Relaxed structures: BaZnBO3F

In BaZnBO3F, a fraction x of the Zn atoms was replaced by Mg. Every composition used one cell of 21 atoms with 3 of these sites, and the atoms and the lattice relaxed.

BaMgBO3F (P-6), relaxed in PBE (GPAW):
{"group": "P-6", "cell": {"a": 5.205, "c": 4.141}, "sites": [["B", "1e", "2/3", "1/3", 0], ["Ba", "1b", 0, 0, 0.5], ["F", "1d", "1/3", "2/3", 0.5], ["Mg", "1c", "1/3", "2/3", 0], ["O", "3j", 0.3904, 0.3141, 0]]}
